Relaxed structures from a DFT study of Ta on Zn's site in ZnTe (F-43m)

They can include metastable forms and reference structures, such as a clean host or a free molecule. Learned potentials proposed many of the starting structures, and made any amorphous part.

A periodic cell (TaTe27Zn26, charge +3), relaxed in r2SCAN+rVV10:
54
Lattice="9.1221 0 -9.1221 0 9.1221 -9.1221 9.1221 9.1221 0" pbc="T T T"
Te 10.592 10.605 -16.781
Te 13.685 13.681 -16.694
Te 16.682 16.706 -16.68
Te 10.643 7.61 -13.652
Te 13.685 10.692 -13.682
Te 10.675 13.681 -13.682
Te 16.699 13.681 -13.681
Te 13.683 16.707 -13.683
Te 7.616 10.632 -13.647
Zn 6.102 6.112 -12.14
Zn 9.128 9.12 -12.125
Zn 12.136 12.148 -12.129
Te 13.682 13.681 -10.666
Te 10.693 16.709 -10.678
Te 10.633 4.589 -10.631
Te 7.605 7.605 -10.638
Te 13.654 7.606 -10.643
Te 4.597 10.634 -10.624
Te 10.636 10.634 -10.637
Te 16.756 10.63 -10.601
Te 7.613 13.651 -10.633
Zn 9.122 6.124 -9.122
Zn 6.118 9.12 -9.114
Zn 12.127 9.118 -9.128
Zn 9.122 12.13 -9.12
Ta 9.107 18.157 -9.136
Zn 5.992 3.134 -9.01
Zn 3.124 6.011 -9.014
Te 7.611 4.59 -7.612
Te 4.592 7.609 -7.598
Te 10.637 7.604 -7.606
Te 7.607 10.634 -7.606
Te 13.645 10.63 -7.617
Te 10.63 13.651 -7.611
Zn 3.046 3.058 -6.074
Zn 6.067 6.071 -6.063
Zn 12.144 6.114 -6.102
Zn 9.115 9.116 -6.115
Zn 6.115 12.15 -6.108
Zn 5.993 0.126 -5.993
Zn 9.011 3.141 -5.987
Zn 0.103 6.011 -5.996
Zn 3.124 9.042 -5.997
Te 4.559 4.548 -4.562
Te 7.602 7.604 -4.588
Te 10.625 10.63 -4.597
Zn 3.134 0.13 -3.131
Zn 0.11 3.134 -3.126
Zn 9.029 6.012 -3.117
Zn 3.058 6.071 -3.055
Zn 6.003 9.039 -3.12
Zn 6.075 3.06 -3.046
Zn 3.131 3.137 -0.106
Zn 6.004 6.011 -0.1

A periodic cell (TaTe27Zn26, charge -1, atomic moments summing to 1.2 μB), relaxed in r2SCAN+rVV10:
54
Lattice="9.1221 0 -9.1221 0 9.1221 -9.1221 9.1221 9.1221 0" pbc="T T T"
Te 16.793 16.705 -16.808
Te 13.681 13.692 -16.709
Te 10.794 10.76 -16.553
Zn 15.251 18.135 -15.256
Zn 15.198 12.173 -15.201
Zn 12.175 15.224 -15.193
Te 10.629 7.579 -13.683
Te 7.585 10.618 -13.704
Te 13.68 10.65 -13.685
Te 10.66 13.699 -13.68
Te 16.71 13.69 -13.684
Te 13.684 16.745 -13.681
Zn 6.071 6.098 -12.169
Zn 12.165 6.09 -12.154
Zn 9.122 9.138 -12.173
Zn 6.069 12.135 -12.173
Zn 12.163 12.173 -12.167
Zn 9.135 15.191 -12.149
Zn 12.107 18.135 -12.115
Te 16.63 10.685 -10.758
Te 4.538 10.617 -10.659
Te 7.584 13.66 -10.662
Te 13.681 13.686 -10.654
Te 10.642 4.559 -10.642
Te 7.602 7.604 -10.642
Te 13.693 7.584 -10.631
Te 10.642 10.642 -10.643
Te 10.551 16.707 -10.577
Zn 12.132 15.196 -9.155
Ta 9.17 0.214 -9.075
Zn 9.122 6.089 -9.118
Zn 6.069 9.137 -9.121
Zn 12.177 9.135 -9.122
Zn 3.087 12.189 -9.139
Zn 9.12 12.184 -9.123
Zn 15.174 12.166 -9.131
Zn 6.102 15.184 -9.099
Te 7.596 4.551 -7.608
Te 4.552 7.579 -7.618
Te 10.641 7.605 -7.602
Te 7.598 10.643 -7.602
Te 13.702 10.624 -7.591
Te 10.652 13.667 -7.59
Zn 6.084 6.088 -6.088
Zn 9.12 9.136 -6.067
Zn 12.171 12.143 -6.074
Zn 9.098 15.196 -6.102
Zn 9.094 3.082 -6.023
Zn 3.09 9.067 -6.03
Te 4.56 4.559 -4.562
Te 7.605 7.585 -4.558
Te 10.653 10.624 -4.543
Zn 0.011 3.063 -3.076
Zn 6.038 9.091 -3.083

A periodic cell (TaTe27Zn26, charge -1, atomic moments summing to 2.3 μB), relaxed in r2SCAN+rVV10:
54
Lattice="9.1221 0 -9.1221 0 9.1221 -9.1221 9.1221 9.1221 0" pbc="T T T"
Zn 12.175 12.178 -18.223
Te 13.692 13.691 -16.717
Te 16.758 16.699 -16.75
Te 10.781 10.709 -16.573
Zn 9.132 12.184 -15.186
Zn 15.199 12.176 -15.196
Zn 12.169 15.202 -15.197
Zn 15.236 18.202 -15.231
Te 10.644 7.577 -13.684
Te 7.602 10.632 -13.695
Te 13.691 10.669 -13.674
Te 10.649 13.69 -13.674
Te 16.715 13.693 -13.691
Te 13.682 16.733 -13.683
Zn 9.131 9.125 -12.173
Zn 6.074 12.147 -12.165
Zn 12.169 12.176 -12.166
Zn 18.23 12.181 -12.18
Zn 15.199 15.206 -12.166
Zn 12.149 6.074 -12.143
Zn 9.137 15.199 -12.149
Zn 12.13 18.204 -12.133
Te 16.587 10.706 -10.788
Te 10.634 4.534 -10.634
Te 7.602 7.6 -10.641
Te 13.687 7.575 -10.638
Te 4.543 10.63 -10.64
Te 10.646 10.64 -10.646
Te 7.593 13.668 -10.65
Te 13.674 13.694 -10.649
Te 10.61 16.699 -10.615
Ta 9.124 0.234 -9.12
Zn 9.123 6.079 -9.121
Zn 6.069 9.125 -9.113
Zn 12.175 9.124 -9.128
Zn 9.123 12.174 -9.121
Zn 15.189 12.176 -9.145
Zn 6.1 15.2 -9.102
Zn 12.145 15.201 -9.137
Te 7.604 4.533 -7.614
Te 4.554 7.58 -7.602
Te 10.642 7.598 -7.602
Te 7.597 10.64 -7.598
Te 13.7 10.629 -7.605
Te 10.651 13.665 -7.593
Zn 3.051 3.023 -6.075
Zn 6.093 6.073 -6.1
Zn 9.115 9.124 -6.07
Zn 9.11 15.198 -6.092
Zn 3.096 9.1 -6.022
Te 4.561 4.557 -4.561
Te 7.602 7.573 -4.563
Te 10.64 10.632 -4.55
Zn 6.038 9.087 -3.086

A periodic cell (TaTe27Zn26, charge -3), relaxed in r2SCAN+rVV10:
54
Lattice="9.1221 0 -9.1221 0 9.1221 -9.1221 9.1221 9.1221 0" pbc="T T T"
Zn 15.271 15.251 -18.168
Ta 9.376 9.456 -17.988
Te 16.875 16.833 -16.875
Te 13.686 13.706 -16.739
Te 10.932 10.856 -16.385
Zn 18.126 15.2 -15.298
Zn 15.252 18.102 -15.303
Zn 15.145 12.166 -15.203
Zn 12.174 15.185 -15.187
Te 10.59 7.51 -13.677
Te 7.563 10.599 -13.704
Te 13.68 10.617 -13.672
Te 16.686 13.674 -13.697
Te 13.669 16.756 -13.697
Te 10.629 13.724 -13.647
Zn 9.117 9.117 -12.188
Zn 18.128 12.106 -12.166
Zn 12.159 12.168 -12.203
Zn 15.161 15.199 -12.198
Zn 12.145 6.07 -12.136
Zn 15.225 9.179 -12.123
Zn 6.059 12.094 -12.146
Zn 9.162 15.248 -12.077
Zn 12.047 18.084 -12.119
Te 10.602 4.529 -10.663
Te 4.503 10.587 -10.66
Te 10.635 10.629 -10.653
Te 7.564 13.659 -10.656
Te 13.667 13.676 -10.662
Te 7.583 7.586 -10.649
Te 13.698 7.579 -10.639
Te 16.782 10.553 -10.572
Te 10.471 16.831 -10.485
Zn 15.196 12.109 -9.222
Zn 12.055 15.201 -9.241
Zn 9.112 6.065 -9.12
Zn 6.038 9.114 -9.119
Zn 12.185 9.119 -9.126
Zn 9.099 12.177 -9.128
Te 7.567 4.536 -7.621
Te 4.545 7.512 -7.643
Te 10.633 7.592 -7.6
Te 7.574 10.621 -7.6
Te 13.695 10.629 -7.598
Te 10.636 13.655 -7.6
Zn 6.082 6.073 -6.087
Zn 12.148 12.133 -6.087
Zn 9.056 3.086 -6.017
Zn 3.074 8.946 -6.032
Zn 9.102 9.118 -6.046
Te 4.551 4.534 -4.553
Te 7.583 7.58 -4.535
Te 10.635 10.626 -4.543
Zn 3.053 3.055 -0.037

A periodic cell (TaTe27Zn26, charge -2, atomic moments summing to 0.7 μB), relaxed in r2SCAN+rVV10:
54
Lattice="9.1221 0 -9.1221 0 9.1221 -9.1221 9.1221 9.1221 0" pbc="T T T"
Ta 9.385 9.469 -17.963
Te 16.844 16.785 -16.854
Te 13.695 13.714 -16.735
Te 10.952 10.892 -16.373
Zn 18.162 15.2 -15.259
Zn 15.233 18.109 -15.299
Zn 15.144 12.154 -15.206
Zn 12.163 15.191 -15.193
Te 10.602 7.524 -13.665
Te 7.556 10.59 -13.708
Te 13.673 10.609 -13.672
Te 16.682 13.666 -13.695
Te 13.662 16.741 -13.696
Te 10.629 13.722 -13.646
Zn 9.108 9.12 -12.18
Zn 6.051 12.09 -12.162
Zn 18.183 12.139 -12.165
Zn 12.149 12.155 -12.2
Zn 15.163 15.2 -12.191
Zn 12.16 6.066 -12.136
Zn 15.216 9.156 -12.139
Zn 9.145 15.232 -12.091
Zn 12.044 18.093 -12.125
Te 4.506 10.579 -10.671
Te 10.628 10.628 -10.651
Te 7.56 13.646 -10.672
Te 13.663 13.668 -10.668
Te 10.62 4.534 -10.645
Te 7.583 7.582 -10.65
Te 13.694 7.582 -10.634
Te 16.754 10.586 -10.609
Te 10.476 16.801 -10.508
Zn 15.194 12.134 -9.181
Zn 12.077 15.21 -9.22
Zn 9.115 6.074 -9.115
Zn 6.045 9.114 -9.125
Zn 12.174 9.123 -9.126
Zn 9.093 12.172 -9.131
Zn 6.141 15.225 -9.083
Te 7.581 4.537 -7.612
Te 4.555 7.519 -7.638
Te 10.632 7.596 -7.599
Te 7.571 10.623 -7.604
Te 13.683 10.638 -7.604
Te 10.626 13.668 -7.609
Zn 6.084 6.068 -6.08
Zn 9.097 9.119 -6.056
Zn 12.138 12.143 -6.09
Zn 9.045 3.084 -5.998
Zn 3.076 8.948 -6.039
Te 4.548 4.531 -4.559
Te 7.588 7.576 -4.539
Te 10.625 10.63 -4.549
Zn 3.089 3.056 -0.052

A periodic cell (TaTe27Zn26, charge -2, atomic moments summing to 1.8 μB), relaxed in r2SCAN+rVV10:
54
Lattice="9.1221 0 -9.1221 0 9.1221 -9.1221 9.1221 9.1221 0" pbc="T T T"
Te 16.845 16.766 -16.848
Te 13.685 13.687 -16.718
Te 10.848 10.727 -16.485
Zn 15.255 18.101 -15.281
Zn 9.106 12.148 -15.159
Zn 15.19 12.179 -15.193
Zn 12.177 15.189 -15.186
Te 10.634 7.553 -13.671
Te 7.564 10.599 -13.703
Te 10.644 13.695 -13.67
Te 16.702 13.722 -13.707
Te 13.662 16.755 -13.69
Te 13.72 10.674 -13.625
Zn 9.107 9.111 -12.183
Zn 6.057 12.116 -12.167
Zn 12.153 12.181 -12.156
Zn 15.163 15.211 -12.188
Zn 12.135 6.054 -12.118
Zn 9.17 15.197 -12.096
Zn 12.066 18.101 -12.1
Te 16.585 10.719 -10.773
Te 4.52 10.598 -10.661
Te 7.575 13.652 -10.659
Te 10.617 4.501 -10.629
Te 7.587 7.579 -10.643
Te 13.685 7.552 -10.612
Te 10.63 10.624 -10.647
Te 13.648 13.721 -10.647
Te 10.499 16.765 -10.509
Ta 9.162 0.362 -9.066
Zn 9.112 6.056 -9.118
Zn 6.047 9.111 -9.123
Zn 12.171 9.12 -9.119
Zn 3.053 12.134 -9.114
Zn 9.106 12.171 -9.123
Zn 15.146 12.172 -9.146
Zn 6.142 15.194 -9.057
Zn 12.092 15.227 -9.149
Te 7.598 4.506 -7.608
Te 4.551 7.561 -7.592
Te 10.632 7.583 -7.598
Te 7.58 10.626 -7.599
Te 13.693 10.618 -7.591
Te 10.64 13.659 -7.592
Zn 6.101 6.057 -6.093
Zn 9.11 9.122 -6.061
Zn 12.157 12.132 -6.075
Zn 9.086 15.224 -6.14
Zn 3.138 9.072 -5.958
Te 4.549 4.547 -4.556
Te 7.613 7.555 -4.548
Te 10.638 10.619 -4.54
Zn 9.085 12.175 -3.091
Zn 6.061 9.055 -3.044

A periodic cell (TaTe27Zn26, atomic moments summing to 1.8 μB), relaxed in r2SCAN+rVV10:
54
Lattice="9.1221 0 -9.1221 0 9.1221 -9.1221 9.1221 9.1221 0" pbc="T T T"
Te 13.685 13.682 -16.716
Te 16.695 16.687 -16.727
Te 10.797 10.73 -16.562
Zn 9.12 6.08 -15.197
Zn 15.199 18.238 -15.199
Te 10.637 7.583 -13.672
Te 7.599 10.634 -13.682
Te 13.678 10.662 -13.687
Te 10.651 13.681 -13.681
Te 16.717 13.679 -13.686
Te 13.682 16.715 -13.683
Zn 6.085 6.086 -12.159
Zn 9.126 9.13 -12.158
Zn 12.158 12.168 -12.159
Zn 12.165 18.238 -12.168
Te 16.624 10.648 -10.746
Te 10.636 16.684 -10.673
Te 10.637 4.553 -10.643
Te 7.602 7.598 -10.641
Te 13.679 7.595 -10.645
Te 4.559 10.632 -10.644
Te 10.642 10.641 -10.641
Te 7.598 13.676 -10.646
Te 13.679 13.68 -10.648
Ta 9.174 0.134 -9.073
Zn 3.044 6.08 -9.125
Zn 9.123 6.088 -9.118
Zn 6.084 9.129 -9.117
Zn 12.164 9.127 -9.123
Zn 9.122 12.174 -9.121
Zn 15.188 12.175 -9.124
Te 7.6 4.551 -7.606
Te 4.564 7.589 -7.605
Te 10.641 7.598 -7.601
Te 7.601 10.641 -7.601
Te 13.685 10.636 -7.604
Te 10.643 13.681 -7.6
Zn 3.043 3.042 -6.081
Zn 6.082 6.078 -6.085
Zn 12.16 6.085 -6.082
Zn 9.119 9.128 -6.079
Zn 6.084 12.168 -6.084
Zn 9.098 3.078 -6.04
Zn 3.104 9.062 -6.011
Te 4.56 4.554 -4.561
Te 7.597 7.59 -4.569
Te 10.64 10.637 -4.562
Zn 0.003 3.057 -3.06
Zn 9.106 6.064 -3.064
Zn 6.021 9.088 -3.104
Zn 6.08 3.04 -3.039
Zn 3.043 6.078 -3.033
Zn 3.077 3.076 -0.021
Zn 6.062 6.067 -0.012

A periodic cell (TaTe27Zn26, charge +2, atomic moments summing to 0.7 μB), relaxed in r2SCAN+rVV10:
54
Lattice="9.1221 0 -9.1221 0 9.1221 -9.1221 9.1221 9.1221 0" pbc="T T T"
Te 10.651 10.651 -16.744
Te 13.666 13.668 -16.711
Te 16.632 16.671 -16.695
Te 10.64 7.606 -13.67
Te 7.619 10.632 -13.662
Te 13.68 10.668 -13.684
Te 10.671 13.681 -13.677
Te 16.698 13.68 -13.685
Te 13.683 16.716 -13.683
Zn 6.089 6.103 -12.145
Zn 9.129 9.122 -12.133
Zn 12.156 12.157 -12.135
Te 10.74 16.678 -10.667
Te 10.634 4.58 -10.638
Te 7.601 7.598 -10.642
Te 13.66 7.604 -10.647
Te 4.589 10.641 -10.641
Te 10.643 10.64 -10.64
Te 16.706 10.666 -10.639
Te 7.609 13.666 -10.637
Te 13.693 13.673 -10.649
Zn 9.123 6.114 -9.12
Zn 6.104 9.125 -9.12
Zn 12.143 9.126 -9.121
Zn 9.122 12.144 -9.121
Ta 9.113 18.176 -9.13
Zn 6.035 3.098 -9.044
Zn 3.118 6.023 -9.041
Te 7.61 4.578 -7.604
Te 4.586 7.605 -7.593
Te 10.643 7.599 -7.602
Te 7.6 10.64 -7.603
Te 13.656 10.641 -7.603
Te 10.633 13.665 -7.607
Zn 3.034 3.058 -6.066
Zn 6.08 6.078 -6.066
Zn 12.156 6.105 -6.095
Zn 9.115 9.119 -6.107
Zn 6.092 12.157 -6.102
Zn 6.02 0.092 -6.019
Zn 9.043 3.123 -6.005
Zn 0.072 6.03 -6.017
Zn 3.094 9.072 -6.028
Te 4.561 4.557 -4.562
Te 7.604 7.604 -4.569
Te 10.626 10.629 -4.583
Zn 3.107 0.093 -3.102
Zn 0.086 3.121 -3.112
Zn 6.089 3.059 -3.054
Zn 9.059 6.033 -3.094
Zn 3.047 6.079 -3.051
Zn 6.027 9.073 -3.093
Zn 3.088 3.096 -0.077
Zn 6.003 6.018 -0.071

A periodic cell (TaTe27Zn26, charge -1, atomic moments summing to 2.3 μB), relaxed in r2SCAN+rVV10:
54
Lattice="9.1221 0 -9.1221 0 9.1221 -9.1221 9.1221 9.1221 0" pbc="T T T"
Zn 15.127 15.08 -18.194
Te 10.518 10.584 -16.85
Te 13.633 13.571 -16.685
Te 16.683 16.615 -16.741
Zn 12.141 9.284 -15.227
Zn 15.223 18.2 -15.233
Zn 15.116 12.051 -15.121
Te 16.678 13.716 -13.77
Te 10.643 7.632 -13.734
Te 7.597 10.629 -13.717
Te 10.686 13.576 -13.731
Te 13.659 16.722 -13.711
Te 13.777 10.449 -13.594
Zn 9.201 3.232 -12.27
Zn 12.251 12.052 -12.258
Zn 9.127 9.123 -12.184
Zn 9.168 15.08 -12.234
Zn 15.185 15.197 -12.188
Zn 12.136 18.2 -12.154
Te 16.53 11.084 -10.856
Te 10.679 4.641 -10.656
Te 7.579 7.603 -10.672
Te 4.53 10.627 -10.655
Te 10.65 10.631 -10.662
Te 7.585 13.642 -10.657
Te 13.603 13.715 -10.694
Te 10.625 16.619 -10.688
Te 13.694 7.553 -10.59
Ta 17.916 9.142 -9.443
Zn 12.093 3.019 -9.129
Zn 5.987 3.224 -9.061
Zn 9.115 6.131 -9.133
Zn 6.06 9.116 -9.127
Zn 12.181 9.145 -9.13
Zn 9.113 12.142 -9.131
Zn 12.146 15.205 -9.118
Te 7.592 4.637 -7.574
Te 4.509 7.628 -7.607
Te 10.651 7.618 -7.603
Te 7.582 10.625 -7.601
Te 13.708 10.65 -7.61
Te 10.641 13.653 -7.606
Zn 9.124 3.025 -6.151
Zn 0.015 6.089 -6.097
Zn 6.031 6.147 -6.068
Zn 12.149 6.053 -6.098
Zn 9.118 9.138 -6.073
Zn 12.168 12.148 -6.082
Te 4.556 4.559 -4.568
Te 7.66 7.545 -4.562
Te 10.638 10.645 -4.55
Zn 6.069 3.016 -3.057
Zn 3.064 6.155 -3.09
Zn 6.83 8.59 -2.307

A periodic cell (TaTe27Zn26, charge -1, atomic moments summing to 1.3 μB), relaxed in r2SCAN+rVV10:
54
Lattice="9.1221 0 -9.1221 0 9.1221 -9.1221 9.1221 9.1221 0" pbc="T T T"
Te 10.584 10.569 -16.783
Te 16.624 16.693 -16.774
Te 13.623 13.566 -16.675
Zn 12.209 9.232 -15.159
Zn 18.213 15.267 -15.246
Zn 15.115 12.054 -15.111
Te 16.683 13.728 -13.769
Te 10.632 7.621 -13.721
Te 7.585 10.641 -13.698
Te 10.699 13.562 -13.742
Te 13.652 16.724 -13.718
Te 13.806 10.447 -13.564
Zn 9.141 3.18 -12.228
Zn 12.167 6.118 -12.19
Zn 9.131 9.135 -12.177
Zn 12.265 12.052 -12.249
Zn 15.184 15.213 -12.189
Te 16.439 10.934 -10.935
Te 10.649 4.598 -10.655
Te 7.583 7.608 -10.668
Te 4.55 10.641 -10.663
Te 10.642 10.651 -10.657
Te 7.585 13.712 -10.663
Te 13.606 13.731 -10.685
Te 10.6 16.692 -10.743
Te 13.659 7.578 -10.638
Ta 17.946 9.236 -9.427
Zn 3.007 6.146 -9.152
Zn 12.115 3.017 -9.143
Zn 6.025 3.179 -9.11
Zn 15.052 5.997 -9.076
Zn 9.115 6.116 -9.134
Zn 6.074 9.134 -9.12
Zn 12.173 9.132 -9.139
Zn 9.102 12.178 -9.147
Te 7.596 4.598 -7.598
Te 4.529 7.623 -7.614
Te 10.643 7.613 -7.609
Te 7.592 10.65 -7.605
Te 13.68 10.672 -7.626
Te 10.617 13.712 -7.631
Zn 9.105 3.018 -6.13
Zn 6.059 6.119 -6.082
Zn 12.138 6.056 -6.107
Zn 9.113 9.13 -6.079
Zn 15.182 9.129 -6.095
Zn 12.136 12.185 -6.114
Te 4.542 4.562 -4.586
Te 7.617 7.575 -4.593
Te 10.624 10.672 -4.571
Zn 9.177 5.996 -3.195
Zn 6.075 3.068 -3.051
Zn 12.154 9.128 -3.066
Zn 7.169 8.079 -1.962

A periodic cell (TaTe27Zn26, charge -3), relaxed in r2SCAN+rVV10:
54
Lattice="9.1221 0 -9.1221 0 9.1221 -9.1221 9.1221 9.1221 0" pbc="T T T"
Zn 12.114 12.13 -18.222
Zn 15.11 15.133 -18.139
Te 16.704 16.768 -16.884
Te 10.532 10.576 -16.834
Te 13.64 13.574 -16.657
Zn 9.146 12.133 -15.253
Zn 18.135 15.282 -15.314
Zn 15.241 18.153 -15.254
Zn 12.158 9.267 -15.206
Zn 12.168 15.19 -15.207
Zn 15.127 12.061 -15.086
Te 10.611 7.62 -13.755
Te 7.575 10.646 -13.712
Te 10.723 13.573 -13.732
Te 16.703 13.724 -13.749
Te 13.668 16.742 -13.703
Te 13.779 10.429 -13.591
Zn 9.232 15.129 -12.267
Zn 9.146 3.126 -12.188
Zn 12.146 6.14 -12.19
Zn 9.132 9.147 -12.197
Zn 12.291 12.064 -12.241
Zn 15.18 15.19 -12.189
Zn 12.115 18.15 -12.13
Te 16.385 10.931 -10.989
Te 7.583 7.617 -10.665
Te 4.534 10.645 -10.674
Te 10.65 10.646 -10.654
Te 7.587 13.707 -10.663
Te 13.622 13.727 -10.659
Te 10.479 16.768 -10.668
Te 10.657 4.598 -10.649
Te 13.657 7.54 -10.618
Ta 17.894 9.329 -9.475
Zn 12.054 15.285 -9.233
Zn 6.068 3.132 -9.106
Zn 9.122 6.117 -9.131
Zn 6.05 9.147 -9.117
Zn 12.201 9.126 -9.137
Zn 9.113 12.196 -9.139
Te 7.604 4.603 -7.59
Te 4.491 7.624 -7.635
Te 10.652 7.619 -7.602
Te 7.599 10.645 -7.602
Te 13.704 10.656 -7.611
Te 10.633 13.701 -7.614
Zn 6.056 6.145 -6.104
Zn 9.114 9.122 -6.053
Zn 12.142 12.144 -6.106
Te 4.537 4.576 -4.592
Te 7.633 7.54 -4.594
Te 10.64 10.65 -4.551
Zn 6.074 3.072 -3.05
Zn 7.194 8.089 -1.936

A periodic cell (TaTe27Zn26, charge -3, atomic moments summing to 1.2 μB), relaxed in r2SCAN+rVV10:
54
Lattice="9.1221 0 -9.1221 0 9.1221 -9.1221 9.1221 9.1221 0" pbc="T T T"
Zn 15.136 15.185 -18.171
Te 10.51 10.608 -16.855
Te 16.765 16.729 -16.827
Te 13.654 13.62 -16.673
Zn 12.104 9.289 -15.263
Zn 18.191 15.224 -15.274
Zn 15.268 18.15 -15.251
Zn 12.171 15.207 -15.199
Zn 15.105 12.081 -15.098
Te 10.618 7.621 -13.752
Te 7.594 10.661 -13.712
Te 10.703 13.619 -13.714
Te 16.696 13.717 -13.747
Te 13.674 16.756 -13.691
Te 13.726 10.45 -13.643
Zn 12.276 12.082 -12.261
Zn 9.123 3.108 -12.162
Zn 12.134 6.134 -12.186
Zn 9.135 9.145 -12.194
Zn 9.201 15.181 -12.237
Zn 15.179 15.185 -12.188
Zn 12.112 18.151 -12.098
Te 16.317 10.923 -11.078
Te 10.64 4.589 -10.651
Te 7.584 7.616 -10.665
Te 4.538 10.661 -10.656
Te 10.652 10.658 -10.66
Te 7.594 13.709 -10.656
Te 13.633 13.709 -10.664
Te 13.635 7.56 -10.628
Te 10.532 16.731 -10.601
Ta 17.867 9.339 -9.495
Zn 12.097 15.226 -9.188
Zn 12.115 3.037 -9.093
Zn 6.102 3.086 -9.136
Zn 9.121 6.118 -9.127
Zn 6.053 9.142 -9.112
Zn 12.188 9.139 -9.138
Zn 9.114 12.187 -9.135
Te 7.596 4.585 -7.613
Te 4.494 7.62 -7.627
Te 10.651 7.629 -7.601
Te 13.726 10.64 -7.614
Te 7.588 10.656 -7.596
Te 10.658 13.661 -7.592
Zn 9.154 3.042 -6.131
Zn 6.058 6.127 -6.118
Zn 9.114 9.138 -6.063
Zn 12.167 12.095 -6.082
Te 4.538 4.571 -4.585
Te 7.626 7.551 -4.623
Te 10.634 10.641 -4.522
Zn 6.08 3.071 -3.048
Zn 7.166 8.04 -1.978

A periodic cell (TaTe27Zn26, charge -2, atomic moments summing to 0.7 μB), relaxed in r2SCAN+rVV10:
54
Lattice="9.1221 0 -9.1221 0 9.1221 -9.1221 9.1221 9.1221 0" pbc="T T T"
Zn 15.1 15.14 -18.162
Te 10.549 10.602 -16.816
Te 16.701 16.737 -16.835
Te 13.641 13.581 -16.667
Zn 18.186 15.262 -15.287
Zn 12.16 9.245 -15.209
Zn 15.232 18.17 -15.235
Zn 15.121 12.061 -15.096
Te 16.696 13.731 -13.762
Te 10.616 7.62 -13.742
Te 7.581 10.648 -13.704
Te 10.719 13.572 -13.727
Te 13.663 16.729 -13.699
Te 13.771 10.429 -13.604
Zn 9.221 15.129 -12.274
Zn 9.157 3.145 -12.216
Zn 12.151 6.139 -12.187
Zn 9.134 9.146 -12.188
Zn 12.285 12.053 -12.239
Zn 15.184 15.193 -12.183
Zn 12.126 18.171 -12.131
Te 16.361 10.963 -11.023
Te 10.648 4.602 -10.652
Te 7.581 7.619 -10.667
Te 4.546 10.647 -10.668
Te 10.648 10.649 -10.652
Te 7.596 13.713 -10.657
Te 13.622 13.72 -10.662
Te 10.526 16.736 -10.662
Te 13.664 7.563 -10.626
Ta 17.871 9.345 -9.491
Zn 12.081 15.254 -9.192
Zn 12.124 3.024 -9.131
Zn 6.046 3.12 -9.088
Zn 9.114 6.124 -9.133
Zn 6.059 9.142 -9.113
Zn 12.188 9.132 -9.136
Zn 9.113 12.185 -9.134
Te 7.594 4.6 -7.601
Te 4.502 7.618 -7.631
Te 10.647 7.617 -7.604
Te 7.593 10.648 -7.6
Te 13.695 10.646 -7.603
Te 10.637 13.685 -7.606
Zn 9.115 3.032 -6.122
Zn 6.045 6.127 -6.101
Zn 12.157 6.067 -6.092
Zn 9.115 9.136 -6.064
Zn 12.149 12.141 -6.095
Te 4.535 4.572 -4.583
Te 7.638 7.538 -4.606
Te 10.64 10.649 -4.547
Zn 6.078 3.077 -3.05
Zn 7.185 8.079 -1.994

A periodic cell (TaTe27Zn26, charge -2, atomic moments summing to 1.8 μB), relaxed in r2SCAN+rVV10:
54
Lattice="9.1221 0 -9.1221 0 9.1221 -9.1221 9.1221 9.1221 0" pbc="T T T"
Te 10.53 10.582 -16.837
Te 13.636 13.595 -16.68
Te 16.671 16.663 -16.736
Zn 12.139 9.295 -15.227
Zn 18.217 15.228 -15.225
Zn 15.099 12.066 -15.109
Te 16.682 13.711 -13.755
Te 10.63 7.629 -13.738
Te 7.596 10.658 -13.706
Te 10.692 13.592 -13.731
Te 13.661 16.74 -13.706
Te 13.767 10.444 -13.604
Zn 12.264 12.065 -12.269
Zn 9.105 3.16 -12.17
Zn 12.143 6.133 -12.185
Zn 9.132 9.138 -12.186
Zn 15.182 15.196 -12.188
Te 16.407 10.915 -10.974
Te 10.645 4.597 -10.651
Te 7.583 7.612 -10.668
Te 4.542 10.658 -10.65
Te 10.645 10.658 -10.662
Te 7.586 13.711 -10.663
Te 13.619 13.709 -10.686
Te 10.634 16.664 -10.696
Te 13.637 7.579 -10.637
Ta 17.929 9.184 -9.438
Zn 12.15 15.229 -9.152
Zn 12.094 3.028 -9.1
Zn 6.081 3.151 -9.147
Zn 15.089 6.041 -9.075
Zn 9.119 6.119 -9.13
Zn 6.064 9.136 -9.117
Zn 12.177 9.141 -9.14
Zn 9.102 12.183 -9.147
Te 7.599 4.592 -7.607
Te 4.513 7.631 -7.614
Te 10.647 7.626 -7.607
Te 7.587 10.658 -7.604
Te 13.704 10.668 -7.627
Te 10.635 13.687 -7.615
Zn 9.146 3.028 -6.151
Zn 6.061 6.125 -6.108
Zn 12.15 6.066 -6.096
Zn 9.114 9.139 -6.077
Zn 15.212 9.113 -6.104
Zn 12.152 12.152 -6.096
Te 4.541 4.575 -4.583
Te 7.621 7.569 -4.62
Te 10.62 10.669 -4.545
Zn 9.177 6.038 -3.157
Zn 6.076 3.068 -3.049
Zn 12.142 9.115 -3.034
Zn 7.158 8.057 -1.982
